Relaxed structures: C2H4O2SSe

Hydrostatic pressure was applied to C2H4O2SSe. The atoms and the lattice relaxed at each pressure.

C2H4O2SSe (Pc), relaxed in r2SCAN+D3(BJ):
{"group": "Pc", "cell": {"a": 5.552, "b": 5.371, "c": 8.69, "beta": 117.83}, "sites": [["C", "2a", 0.4691, 0.057, 0.6341], ["C", "2a", 0.8746, 0.327, 0.8394], ["H", "2a", 0.3208, 0.0738, 0.4977], ["H", "2a", 0.4544, 0.1172, 0.193], ["H", "2a", 0.9567, 0.4987, 0.3209], ["H", "2a", 0.9932, 0.2469, 0.9678], ["O", "2a", 0.8031, 0.2359, 0.5209], ["O", "2a", 0.9781, 0.1108, 0.2305], ["S", "2a", 0.808, 0.1084, 0.6691], ["Se", "2a", 0.4847, 0.3508, 0.7759]]}

C2H4O2SSe (Pc), relaxed in r2SCAN+rVV10+SOC:
{"group": "Pc", "cell": {"a": 5.529, "b": 5.364, "c": 8.651, "beta": 117.68}, "sites": [["C", "2a", 0.468, 0.0566, 0.6342], ["C", "2a", 0.8755, 0.3269, 0.8396], ["H", "2a", 0.3192, 0.0741, 0.4974], ["H", "2a", 0.4529, 0.118, 0.1933], ["H", "2a", 0.9577, 0.4984, 0.3205], ["H", "2a", 0.9948, 0.2468, 0.9687], ["O", "2a", 0.8034, 0.235, 0.5197], ["O", "2a", 0.9786, 0.1122, 0.2301], ["S", "2a", 0.8081, 0.1076, 0.6687], ["Se", "2a", 0.4844, 0.3511, 0.7771]]}

C2H4O2SSe (Pc), relaxed in HSE06+D3(BJ):
{"group": "Pc", "cell": {"a": 5.615, "b": 5.349, "c": 8.738, "beta": 118.6}, "sites": [["C", "2a", 0.4718, 0.0579, 0.6336], ["C", "2a", 0.8727, 0.3295, 0.839], ["H", "2a", 0.3236, 0.0726, 0.4965], ["H", "2a", 0.4586, 0.1166, 0.1928], ["H", "2a", 0.9546, 0.4958, 0.3212], ["H", "2a", 0.9915, 0.2495, 0.968], ["O", "2a", 0.7992, 0.2383, 0.5228], ["O", "2a", 0.9771, 0.1072, 0.2321], ["S", "2a", 0.8066, 0.1109, 0.6702], ["Se", "2a", 0.4869, 0.3522, 0.7729]]}

C2H4O2SSe (Pc), at 1.5 GPa, relaxed in r2SCAN+D3(BJ):
{"group": "Pc", "cell": {"a": 5.391, "b": 5.247, "c": 8.487, "beta": 117.74}, "sites": [["C", "2a", 0.4613, 0.0553, 0.6325], ["C", "2a", 0.8808, 0.3276, 0.8422], ["H", "2a", 0.0019, 0.2467, 0.9738], ["H", "2a", 0.31, 0.0747, 0.4932], ["H", "2a", 0.4437, 0.1226, 0.1921], ["H", "2a", 0.9659, 0.4952, 0.3224], ["O", "2a", 0.8063, 0.2337, 0.5169], ["O", "2a", 0.9824, 0.1219, 0.2296], ["S", "2a", 0.8094, 0.104, 0.6683], ["Se", "2a", 0.4808, 0.3561, 0.778]]}

C2H4O2SSe (Pc), at 1.5 GPa, relaxed in rVV10:
{"group": "Pc", "cell": {"a": 5.438, "b": 5.265, "c": 8.548, "beta": 118.15}, "sites": [["C", "2a", 0.4594, 0.0555, 0.6318], ["C", "2a", 0.8827, 0.3309, 0.8432], ["H", "2a", 0.0053, 0.2508, 0.9756], ["H", "2a", 0.3076, 0.0753, 0.4918], ["H", "2a", 0.4424, 0.1229, 0.1916], ["H", "2a", 0.9662, 0.4916, 0.3218], ["O", "2a", 0.8051, 0.2347, 0.5154], ["O", "2a", 0.9849, 0.1239, 0.2308], ["S", "2a", 0.8093, 0.1042, 0.6686], ["Se", "2a", 0.4795, 0.3604, 0.7786]]}

C2H4O2SSe (Pc), at 1.5 GPa, relaxed in r2SCAN+rVV10+SOC:
{"group": "Pc", "cell": {"a": 5.378, "b": 5.244, "c": 8.46, "beta": 117.62}, "sites": [["C", "2a", 0.4607, 0.0551, 0.6326], ["C", "2a", 0.8814, 0.3276, 0.8424], ["H", "2a", 0.0031, 0.2469, 0.9745], ["H", "2a", 0.309, 0.0752, 0.4929], ["H", "2a", 0.4428, 0.1231, 0.1923], ["H", "2a", 0.9663, 0.4949, 0.322], ["O", "2a", 0.8065, 0.2331, 0.516], ["O", "2a", 0.9826, 0.1227, 0.2293], ["S", "2a", 0.8094, 0.1035, 0.6681], ["Se", "2a", 0.4807, 0.3563, 0.779]]}

C2H4O2SSe (Pc), at 1.5 GPa, relaxed in HSE06+D3(BJ):
{"group": "Pc", "cell": {"a": 5.421, "b": 5.22, "c": 8.516, "beta": 118.33}, "sites": [["C", "2a", 0.4629, 0.056, 0.6321], ["C", "2a", 0.8797, 0.3291, 0.8421], ["H", "2a", 0.0008, 0.2478, 0.9741], ["H", "2a", 0.3114, 0.0735, 0.4921], ["H", "2a", 0.4464, 0.1224, 0.192], ["H", "2a", 0.9655, 0.4932, 0.3232], ["O", "2a", 0.8033, 0.2361, 0.5186], ["O", "2a", 0.982, 0.1192, 0.2304], ["S", "2a", 0.8083, 0.1059, 0.6692], ["Se", "2a", 0.4822, 0.3574, 0.7754]]}

C2H4O2SSe (Pc), at 3 GPa, relaxed in r2SCAN+D3(BJ):
{"group": "Pc", "cell": {"a": 5.293, "b": 5.17, "c": 8.343, "beta": 117.7}, "sites": [["C", "2a", 0.457, 0.0533, 0.6321], ["C", "2a", 0.8845, 0.3286, 0.8437], ["H", "2a", 0.0086, 0.2484, 0.9778], ["H", "2a", 0.3031, 0.0744, 0.4907], ["H", "2a", 0.4385, 0.1271, 0.1924], ["H", "2a", 0.9698, 0.4921, 0.3221], ["O", "2a", 0.8067, 0.232, 0.5133], ["O", "2a", 0.9857, 0.1281, 0.2291], ["S", "2a", 0.8099, 0.1014, 0.6677], ["Se", "2a", 0.4787, 0.3584, 0.7802]]}

C2H4O2SSe (Pc), at 3 GPa, relaxed in rVV10:
{"group": "Pc", "cell": {"a": 5.339, "b": 5.196, "c": 8.404, "beta": 118.03}, "sites": [["C", "2a", 0.4553, 0.0537, 0.6316], ["C", "2a", 0.8863, 0.3316, 0.8446], ["H", "2a", 0.0116, 0.2523, 0.9793], ["H", "2a", 0.3013, 0.0752, 0.4897], ["H", "2a", 0.4372, 0.127, 0.1921], ["H", "2a", 0.97, 0.4891, 0.3213], ["O", "2a", 0.8056, 0.2331, 0.5119], ["O", "2a", 0.9881, 0.1296, 0.2301], ["S", "2a", 0.8097, 0.1016, 0.6679], ["Se", "2a", 0.4774, 0.3625, 0.7809]]}

C2H4O2SSe (Pc), at 3 GPa, relaxed in r2SCAN+rVV10+SOC:
{"group": "Pc", "cell": {"a": 5.287, "b": 5.169, "c": 8.325, "beta": 117.62}, "sites": [["C", "2a", 0.4565, 0.0533, 0.632], ["C", "2a", 0.885, 0.3284, 0.844], ["H", "2a", 0.009, 0.2482, 0.9785], ["H", "2a", 0.3025, 0.0749, 0.4902], ["H", "2a", 0.4377, 0.1274, 0.1924], ["H", "2a", 0.9704, 0.4921, 0.3222], ["O", "2a", 0.8072, 0.2317, 0.5128], ["O", "2a", 0.9858, 0.1289, 0.2289], ["S", "2a", 0.8099, 0.101, 0.6675], ["Se", "2a", 0.4786, 0.3587, 0.7807]]}

C2H4O2SSe (Pc), at 3 GPa, relaxed in HSE06+D3(BJ):
{"group": "Pc", "cell": {"a": 5.309, "b": 5.142, "c": 8.364, "beta": 118.2}, "sites": [["C", "2a", 0.4579, 0.0541, 0.6316], ["C", "2a", 0.8838, 0.3298, 0.8438], ["H", "2a", 0.0079, 0.2488, 0.9781], ["H", "2a", 0.3039, 0.0735, 0.4895], ["H", "2a", 0.4403, 0.1269, 0.1922], ["H", "2a", 0.9704, 0.4904, 0.3231], ["O", "2a", 0.8042, 0.2345, 0.515], ["O", "2a", 0.9856, 0.1259, 0.2295], ["S", "2a", 0.8089, 0.1031, 0.6685], ["Se", "2a", 0.4797, 0.3598, 0.7778]]}

C2H4O2SSe (Pc), at 4.5 GPa, relaxed in r2SCAN+D3(BJ):
{"group": "Pc", "cell": {"a": 5.224, "b": 5.105, "c": 8.244, "beta": 117.72}, "sites": [["C", "2a", 0.4537, 0.052, 0.6311], ["C", "2a", 0.8871, 0.3286, 0.8454], ["H", "2a", 0.0123, 0.2481, 0.9811], ["H", "2a", 0.2987, 0.0748, 0.4881], ["H", "2a", 0.4339, 0.1307, 0.1915], ["H", "2a", 0.9736, 0.4904, 0.3232], ["O", "2a", 0.8081, 0.2314, 0.5115], ["O", "2a", 0.9879, 0.1337, 0.2286], ["S", "2a", 0.8104, 0.0992, 0.6675], ["Se", "2a", 0.4768, 0.3605, 0.7811]]}

C2H4O2SSe (Pc), at 4.5 GPa, relaxed in rVV10:
{"group": "Pc", "cell": {"a": 5.269, "b": 5.149, "c": 8.286, "beta": 117.98}, "sites": [["C", "2a", 0.4524, 0.0521, 0.6316], ["C", "2a", 0.8889, 0.3324, 0.8455], ["H", "2a", 0.017, 0.2545, 0.9823], ["H", "2a", 0.2964, 0.0746, 0.4881], ["H", "2a", 0.4344, 0.13, 0.193], ["H", "2a", 0.972, 0.487, 0.3202], ["O", "2a", 0.8049, 0.2316, 0.5087], ["O", "2a", 0.9907, 0.1332, 0.2297], ["S", "2a", 0.8097, 0.0999, 0.6673], ["Se", "2a", 0.4762, 0.3637, 0.7828]]}

C2H4O2SSe (Pc), at 4.5 GPa, relaxed in r2SCAN+rVV10+SOC:
{"group": "Pc", "cell": {"a": 5.219, "b": 5.11, "c": 8.222, "beta": 117.63}, "sites": [["C", "2a", 0.4534, 0.0519, 0.6314], ["C", "2a", 0.8875, 0.329, 0.8453], ["H", "2a", 0.0135, 0.2491, 0.9816], ["H", "2a", 0.2979, 0.0749, 0.488], ["H", "2a", 0.4338, 0.1309, 0.1922], ["H", "2a", 0.9733, 0.4899, 0.3223], ["O", "2a", 0.8078, 0.2307, 0.5104], ["O", "2a", 0.9882, 0.1336, 0.2285], ["S", "2a", 0.8103, 0.099, 0.6672], ["Se", "2a", 0.4769, 0.3605, 0.7821]]}

C2H4O2SSe (Pc), at 4.5 GPa, relaxed in HSE06+D3(BJ):
{"group": "Pc", "cell": {"a": 5.229, "b": 5.077, "c": 8.255, "beta": 118.14}, "sites": [["C", "2a", 0.4543, 0.0526, 0.6308], ["C", "2a", 0.8866, 0.3297, 0.8454], ["H", "2a", 0.0122, 0.2486, 0.9815], ["H", "2a", 0.2989, 0.0738, 0.4871], ["H", "2a", 0.4355, 0.1309, 0.1915], ["H", "2a", 0.974, 0.4887, 0.3238], ["O", "2a", 0.8058, 0.2337, 0.5129], ["O", "2a", 0.988, 0.1316, 0.2289], ["S", "2a", 0.8096, 0.1007, 0.6681], ["Se", "2a", 0.4776, 0.3614, 0.7792]]}

C2H4O2SSe (Pc), at 6 GPa, relaxed in r2SCAN+D3(BJ):
{"group": "Pc", "cell": {"a": 5.168, "b": 5.063, "c": 8.148, "beta": 117.72}, "sites": [["C", "2a", 0.4513, 0.0505, 0.6311], ["C", "2a", 0.8892, 0.3296, 0.8462], ["H", "2a", 0.0171, 0.2504, 0.9837], ["H", "2a", 0.2945, 0.0743, 0.4867], ["H", "2a", 0.4317, 0.1338, 0.1921], ["H", "2a", 0.9748, 0.4881, 0.3223], ["O", "2a", 0.8075, 0.2304, 0.5088], ["O", "2a", 0.9903, 0.1366, 0.2284], ["S", "2a", 0.8104, 0.0978, 0.667], ["Se", "2a", 0.4757, 0.3612, 0.7829]]}

C2H4O2SSe (Pc), at 6 GPa, relaxed in rVV10:
{"group": "Pc", "cell": {"a": 5.214, "b": 5.097, "c": 8.206, "beta": 117.97}, "sites": [["C", "2a", 0.45, 0.0508, 0.6309], ["C", "2a", 0.8907, 0.3323, 0.8467], ["H", "2a", 0.0196, 0.2543, 0.9849], ["H", "2a", 0.2932, 0.0748, 0.4861], ["H", "2a", 0.4311, 0.1332, 0.1923], ["H", "2a", 0.9747, 0.4859, 0.321], ["O", "2a", 0.8061, 0.2312, 0.5073], ["O", "2a", 0.9925, 0.1377, 0.2292], ["S", "2a", 0.8102, 0.0981, 0.6672], ["Se", "2a", 0.4745, 0.365, 0.7835]]}

C2H4O2SSe (Pc), at 6 GPa, relaxed in r2SCAN+rVV10+SOC:
{"group": "Pc", "cell": {"a": 5.164, "b": 5.065, "c": 8.13, "beta": 117.63}, "sites": [["C", "2a", 0.4511, 0.0503, 0.6313], ["C", "2a", 0.8895, 0.3299, 0.8461], ["H", "2a", 0.018, 0.2512, 0.9841], ["H", "2a", 0.2939, 0.0744, 0.4866], ["H", "2a", 0.4316, 0.1342, 0.1926], ["H", "2a", 0.9744, 0.4876, 0.3214], ["O", "2a", 0.8074, 0.2297, 0.508], ["O", "2a", 0.9905, 0.1368, 0.2284], ["S", "2a", 0.8104, 0.0976, 0.6668], ["Se", "2a", 0.4758, 0.3612, 0.7837]]}

C2H4O2SSe (Pc), at 6 GPa, relaxed in HSE06+D3(BJ):
{"group": "Pc", "cell": {"a": 5.168, "b": 5.033, "c": 8.156, "beta": 118.12}, "sites": [["C", "2a", 0.4517, 0.0509, 0.6308], ["C", "2a", 0.8889, 0.3305, 0.8462], ["H", "2a", 0.0172, 0.2504, 0.9841], ["H", "2a", 0.2944, 0.0734, 0.4857], ["H", "2a", 0.433, 0.1342, 0.1921], ["H", "2a", 0.9756, 0.4865, 0.323], ["O", "2a", 0.8051, 0.2326, 0.5101], ["O", "2a", 0.9905, 0.1349, 0.2286], ["S", "2a", 0.8096, 0.0992, 0.6675], ["Se", "2a", 0.4765, 0.362, 0.7811]]}
